Relaxed structures: SnGe3STe3

In SnGe3STe3, a fraction x of the Te atoms was replaced by Se. Every composition used one cell of 8 atoms with 3 of these sites, and the atoms and the lattice relaxed.

SnGe3STe3 (Pm), relaxed in SG4 (VASP):
{"group": "Pm", "cell": {"a": 4.255, "b": 8.186, "c": 5.876, "beta": 90.66}, "sites": [["Ge", "1b", 0.4765, 0.5, 0.5017], ["Ge", "2c", 0.0353, 0.2347, 0.0094], ["S", "1a", 0.4194, 0, 0.0163], ["Sn", "1a", 0.4731, 0, 0.4805], ["Te", "1b", 0.465, 0.5, 0.0182], ["Te", "2c", 0.9637, 0.2629, 0.5243]]}

SnGe3STe3 (Pm), relaxed in AM05 (SIESTA):
{"group": "Pm", "cell": {"a": 4.348, "b": 8.312, "c": 5.994, "beta": 91.67}, "sites": [["Ge", "1b", 0.4868, 0.5, 0.4987], ["Ge", "2c", 0.0355, 0.2355, 0.005], ["S", "1a", 0.4134, 0, 0.0209], ["Sn", "1a", 0.4777, 0, 0.4794], ["Te", "1b", 0.458, 0.5, 0.0221], ["Te", "2c", 0.9625, 0.2612, 0.5265]]}

SnGe3STe2Se (P1), relaxed in SG4 (VASP):
8
Lattice="4.1425 -0.0021 0.1154 -0.0038 8.0623 -0.0677 -0.236 -0.0491 5.799" pbc="T T T"
Ge 0.112 1.873 0.027
S 1.779 0.015 0.102
Te 1.916 4.054 0.149
Sn 1.866 7.919 2.821
Ge 1.883 4.093 2.992
Te 3.878 2.091 3.099
Se 3.868 5.919 3.161
Ge -0.171 6.126 5.705

SnGe3STe2Se (P1), relaxed in r2SCAN (VASP):
8
Lattice="4.3978 -0.004 -0.03 -0.0059 8.1187 -0.0724 -0.4596 -0.0517 5.9784" pbc="T T T"
S 1.739 0.006 0.114
Te 1.965 4.089 0.132
Sn 1.92 7.992 2.765
Ge 2.091 4.107 2.975
Te 3.962 2.054 3.085
Se 3.905 5.978 3.179
Ge -0.351 6.15 5.806
Ge -0.281 1.873 5.955

SnGe3STe2Se (P1), relaxed in AM05 (SIESTA):
8
Lattice="4.2437 -0.003 0.0787 -0.0057 8.1872 -0.0471 -0.2965 -0.034 5.921" pbc="T T T"
Ge 0.123 1.916 0.02
S 1.79 0.011 0.12
Te 1.931 4.123 0.161
Sn 1.903 8.057 2.859
Ge 1.959 4.141 3.02
Te 3.935 2.116 3.159
Se 3.913 6.035 3.223
Ge -0.229 6.232 5.812

SnGe3STeSe2 (Pm), relaxed in PBEsol (GPAW):
{"group": "Pm", "cell": {"a": 4.087, "b": 7.98, "c": 5.74, "beta": 90.93}, "sites": [["Ge", "1b", 0.5076, 0.5, 0.5172], ["Ge", "2c", 0.0095, 0.2338, 0.9936], ["S", "1a", 0.4295, 0, 0.0088], ["Se", "2c", 0.9641, 0.2612, 0.5251], ["Sn", "1a", 0.4893, 0, 0.4972], ["Te", "1b", 0.4583, 0.5, 0.0233]]}

SnGe3STeSe2 (Pm), relaxed in AM05 (SIESTA):
{"group": "Pm", "cell": {"a": 4.161, "b": 8.067, "c": 5.819, "beta": 91.14}, "sites": [["Ge", "1b", 0.5142, 0.5, 0.515], ["Ge", "2c", 0.0114, 0.2339, 0.9943], ["S", "1a", 0.4268, 0, 0.0085], ["Se", "2c", 0.9616, 0.2603, 0.5259], ["Sn", "1a", 0.4909, 0, 0.497], ["Te", "1b", 0.4541, 0.5, 0.023]]}

SnGe3SSe3 (Pm), relaxed in PBEsol (GPAW):
{"group": "Pm", "cell": {"a": 4.043, "b": 7.87, "c": 5.625, "beta": 90.6}, "sites": [["Ge", "1b", 0.4907, 0.5, 0.5049], ["Ge", "2c", 0.0213, 0.2467, 0.0051], ["S", "1a", 0.4281, 0, 0.0118], ["Se", "1b", 0.4528, 0.5, 0.017], ["Se", "2c", 0.9667, 0.2625, 0.5175], ["Sn", "1a", 0.4845, 0, 0.5052]]}

SnGe3SSe3 (Pm), relaxed in r2SCAN (VASP):
{"group": "Pm", "cell": {"a": 4.26, "b": 7.896, "c": 5.808, "beta": 95.43}, "sites": [["Ge", "1b", 0.5243, 0.5, 0.4916], ["Ge", "2c", 0.0326, 0.2473, 0.9882], ["S", "1a", 0.4056, 0, 0.0204], ["Se", "1b", 0.4398, 0.5, 0.0348], ["Se", "2c", 0.9524, 0.2601, 0.5349], ["Sn", "1a", 0.4922, 0, 0.4912]]}

SnGe3SSe3 (Pm), relaxed in AM05 (SIESTA):
{"group": "Pm", "cell": {"a": 4.112, "b": 7.969, "c": 5.716, "beta": 91.18}, "sites": [["Ge", "1b", 0.4931, 0.5, 0.5], ["Ge", "2c", 0.023, 0.2453, 0.0015], ["S", "1a", 0.4282, 0, 0.0127], ["Se", "1b", 0.4488, 0.5, 0.0218], ["Se", "2c", 0.965, 0.2618, 0.5226], ["Sn", "1a", 0.486, 0, 0.5015]]}
